Relaxed structures: LaCl3

One point defect at a time was put into LaCl3: Cl vacancy; La vacancy; Li interstitial. The perfect cell has 24 atoms. Its lattice was held, and the atoms relaxed.

A neutral Cl vacancy in LaCl3 (P63/m), 24-atom cell, spin-polarized, relaxed in r2SCAN (VASP):
23
Lattice="7.5346 0 4.3731 -3.7673 6.5251 4.3731 -3.7673 -6.5251 4.3731" pbc="T T T"
Cl 0.81 -2.543 3.27
Cl -2.617 0.564 3.277
Cl 1.784 2.017 3.298
Cl -4.603 -4.022 5.413
Cl 5.743 -1.961 5.411
Cl 2.707 -0.539 5.365
Cl -0.815 2.514 5.449
La -0.033 -4.323 5.482
Cl -1.817 -1.966 5.456
La -3.773 2.164 5.462
La 3.759 2.223 5.457
Cl -1.068 5.991 5.568
Cl 0.817 -2.521 7.633
La 3.761 -2.166 7.635
Cl -2.621 0.563 7.647
Cl -5.752 1.985 7.635
La -3.763 -2.165 7.665
Cl 1.785 1.928 7.653
Cl 4.612 4.003 7.683
La -0.025 4.246 7.66
Cl 2.6 -0.58 9.842
Cl -1.788 -1.919 9.913
Cl -0.849 2.467 9.905

A neutral La vacancy in LaCl3 (P63/m), 24-atom cell, spin-polarized, relaxed in r2SCAN (VASP):
{"group": "R3", "cell": {"a": 13.05, "c": 13.119}, "sites": [["Cl", "9b", 0.0665, 0.5106, 0.249], ["Cl", "9b", 0.0716, 0.5032, 0.9095], ["Cl", "9b", 0.0743, 0.5124, 0.5841], ["Cl", "9b", 0.1742, 0.1017, 0.7464], ["Cl", "9b", 0.1776, 0.0991, 0.085], ["Cl", "9b", 0.1862, 0.1031, 0.4275], ["La", "3a", 0, 0, 0.5804], ["La", "3a", 0, 0, 0.9223], ["La", "9b", 0.0025, 0.33, 0.7478]]}

A neutral La vacancy in LaCl3 (P63/m), 24-atom cell, spin-polarized, relaxed in PBE (VASP):
{"group": "R3", "cell": {"a": 13.158, "c": 13.121}, "sites": [["Cl", "9b", 0.0661, 0.5107, 0.5824], ["Cl", "9b", 0.0706, 0.4999, 0.249], ["Cl", "9b", 0.0723, 0.5111, 0.9162], ["Cl", "9b", 0.1732, 0.0991, 0.0799], ["Cl", "9b", 0.1778, 0.102, 0.4105], ["Cl", "9b", 0.1858, 0.0997, 0.7626], ["La", "3a", 0, 0, 0.2525], ["La", "3a", 0, 0, 0.9151], ["La", "9b", 0.0007, 0.3395, 0.7491]]}

A neutral Li interstitial in LaCl3 (P63/m), 24-atom cell, relaxed in r2SCAN (VASP):
{"group": "R-3", "cell": {"a": 13.05, "c": 13.119}, "sites": [["Cl", "18f", 0.07, 0.8518, 0.5834], ["Cl", "18f", 0.0717, 0.8397, 0.919], ["Cl", "18f", 0.0736, 0.8414, 0.247], ["La", "18f", 0.0003, 0.3311, 0.25], ["Li", "3b", 0, 0, 0.5]]}

A neutral Li interstitial in LaCl3 (P63/m), 24-atom cell, relaxed in PBE (VASP):
{"group": "R-3", "cell": {"a": 13.158, "c": 13.121}, "sites": [["Cl", "18f", 0.0704, 0.8513, 0.5833], ["Cl", "18f", 0.0719, 0.8387, 0.919], ["Cl", "18f", 0.0741, 0.8406, 0.247], ["La", "18f", 0.0003, 0.3311, 0.2501], ["Li", "3b", 0, 0, 0.5]]}
